Relaxed structures: GeO2

A uniaxial stress strained GeO2 along [100]. Positive strain is tensile. The atoms and the rest of the lattice relaxed, so that the only stress is the imposed one.

GeO2 (P41212), -2% uniaxial strain along [100], relaxed in HSE06 (VASP):
{"group": "P2_12_12_1", "cell": {"a": 4.994, "b": 5.1, "c": 7.241}, "sites": [["Ge", "4a", 0.0713, 0.684, 0.8738], ["O", "4a", 0.0181, 0.3547, 0.8241], ["O", "4a", 0.091, 0.2731, 0.4234]]}

GeO2 (P41212), -2% uniaxial strain along [100], relaxed in r2SCAN (VASP):
{"group": "P2_12_12_1", "cell": {"a": 4.881, "b": 4.983, "c": 7.14}, "sites": [["Ge", "4a", 0.0814, 0.6731, 0.8736], ["O", "4a", 0.0221, 0.3319, 0.8329], ["O", "4a", 0.0691, 0.2771, 0.4159]]}

GeO2 (P41212), -1% uniaxial strain along [100], relaxed in HSE06 (VASP):
{"group": "P2_12_12_1", "cell": {"a": 5.045, "b": 5.099, "c": 7.23}, "sites": [["Ge", "4a", 0.0689, 0.6841, 0.8744], ["O", "4a", 0.0183, 0.3545, 0.8243], ["O", "4a", 0.0971, 0.2722, 0.4246]]}

GeO2 (P41212), -1% uniaxial strain along [100], relaxed in PBEsol (Quantum ESPRESSO):
{"group": "P2_12_12_1", "cell": {"a": 4.929, "b": 4.979, "c": 7.203}, "sites": [["Ge", "4a", 0.0764, 0.6755, 0.8744], ["O", "4a", 0.0234, 0.3316, 0.8329], ["O", "4a", 0.0758, 0.2755, 0.4164]]}

GeO2 (P41212), -1% uniaxial strain along [100], relaxed in r2SCAN (VASP):
{"group": "P2_12_12_1", "cell": {"a": 4.93, "b": 4.983, "c": 7.118}, "sites": [["Ge", "4a", 0.0797, 0.673, 0.8742], ["O", "4a", 0.0231, 0.3315, 0.833], ["O", "4a", 0.0745, 0.2762, 0.4164]]}

GeO2 (P41212), +1% uniaxial strain along [100], relaxed in HSE06 (VASP):
{"group": "P2_12_12_1", "cell": {"a": 5.096, "b": 5.147, "c": 7.202}, "sites": [["Ge", "4a", 0.066, 0.6858, 0.3745], ["O", "4a", 0.0194, 0.359, 0.3232], ["O", "4a", 0.1035, 0.2697, 0.9252]]}

GeO2 (P41212), +1% uniaxial strain along [100], relaxed in PBEsol (Quantum ESPRESSO):
{"group": "P2_12_12_1", "cell": {"a": 4.979, "b": 5.029, "c": 7.171}, "sites": [["Ge", "4a", 0.0742, 0.6778, 0.3744], ["O", "4a", 0.0229, 0.3373, 0.3323], ["O", "4a", 0.0813, 0.2752, 0.9169]]}

GeO2 (P41212), +1% uniaxial strain along [100], relaxed in r2SCAN (VASP):
{"group": "P2_12_12_1", "cell": {"a": 4.98, "b": 5.03, "c": 7.083}, "sites": [["Ge", "4a", 0.0772, 0.6748, 0.3743], ["O", "4a", 0.0233, 0.3363, 0.3324], ["O", "4a", 0.0803, 0.2754, 0.9168]]}

GeO2 (P41212), +2% uniaxial strain along [100], relaxed in HSE06 (VASP):
{"group": "P2_12_12_1", "cell": {"a": 5.097, "b": 5.198, "c": 7.189}, "sites": [["Ge", "4a", 0.066, 0.6883, 0.3739], ["O", "4a", 0.0175, 0.3651, 0.322], ["O", "4a", 0.1033, 0.2705, 0.9251]]}

GeO2 (P41212), +2% uniaxial strain along [100], relaxed in r2SCAN (VASP):
{"group": "P2_12_12_1", "cell": {"a": 4.979, "b": 5.08, "c": 7.063}, "sites": [["Ge", "4a", 0.0773, 0.6768, 0.3738], ["O", "4a", 0.0223, 0.3418, 0.3317], ["O", "4a", 0.0799, 0.276, 0.9165]]}

GeO2 (P41212), +2% uniaxial strain along [100], relaxed in PBEsol (VASP):
{"group": "P2_12_12_1", "cell": {"a": 4.98, "b": 5.08, "c": 7.157}, "sites": [["Ge", "4a", 0.0743, 0.6802, 0.3738], ["O", "4a", 0.0212, 0.3439, 0.331], ["O", "4a", 0.0814, 0.2761, 0.9173]]}

GeO2 (P41212), +2% uniaxial strain along [100], other dimensions held, relaxed in HSE06 (VASP):
{"group": "P2_12_12_1", "cell": {"a": 5.096, "b": 5.198, "c": 7.22}, "sites": [["Ge", "4a", 0.0657, 0.6891, 0.3739], ["O", "4a", 0.0166, 0.3666, 0.3212], ["O", "4a", 0.1037, 0.2707, 0.9259]]}

GeO2 (P41212), +2% uniaxial strain along [100], other dimensions held, relaxed in PBEsol (VASP):
{"group": "P2_12_12_1", "cell": {"a": 4.98, "b": 5.08, "c": 7.185}, "sites": [["Ge", "4a", 0.0737, 0.6808, 0.3738], ["O", "4a", 0.0209, 0.3447, 0.3304], ["O", "4a", 0.0822, 0.2757, 0.9179]]}
